Computed properties of W2O3I4 (C2/m)

The starting structure is a calculated one from the Open Quantum Materials Database.

VASP relaxed the cell in r2SCAN+rVV10, with PBE PAW potentials (O, I, W_sv), a 520 eV cutoff, Gaussian smearing of 0.02 eV. That geometry also served for the hybrid PBEsol0 (VASP).

Computing times, on virtual CPUs of a shared Intel Xeon server
Method | k-points | One run
r2SCAN+rVV10 (VASP) | 3×3×3 | 4.2 min on 8 CPUs
r2SCAN+rVV10 (VASP, second run) | 3×3×3 | 7 min on 4 CPUs
TM (VASP) | 3×3×3 | 9.8 min on 2 CPUs
PBEsol0 (VASP) | 2×2×2 | 13 min on 16 CPUs
HSE06 (VASP) | 2×2×2 | 13 min on 16 CPUs
One run is the wall time to compute the 18-atom cell from scratch, at fixed geometry with those k-points, plus any analysis of its bands, orbitals and charges, which differs between methods.

Spin-orbit coupling is left out of the properties listed below, though the crystal holds I and W. The formation energy's elemental references include the I2 molecule. PBEsol0 is a global hybrid on PBEsol.

data_W2O3I4
_symmetry_space_group_name_H-M 'C2/m'
_symmetry_Int_Tables_number 12
_cell_length_a 15.054
_cell_length_b 7.511
_cell_length_c 9.348
_cell_angle_alpha 90
_cell_angle_beta 118.49
_cell_angle_gamma 90
loop_
_atom_site_label
_atom_site_fract_x
_atom_site_fract_y
_atom_site_fract_z
O1 0.7343 0 0.0003
O2 0.377 0.2841 0.0009
I1 0.0819 0 0.2721
I2 0.5659 0 0.2211
I3 0.3483 0.2481 0.3318
W1 0.25 0.25 0
W2 0 0.2041 0

Method | Band gap (eV) | Formation energy (eV/atom) | Volume per atom (Å³)
r2SCAN+rVV10 | 0.00 | −1.332 | 25.80
PBEsol0 | 0.69 | n/a | n/a

It has no band gap in r2SCAN+rVV10.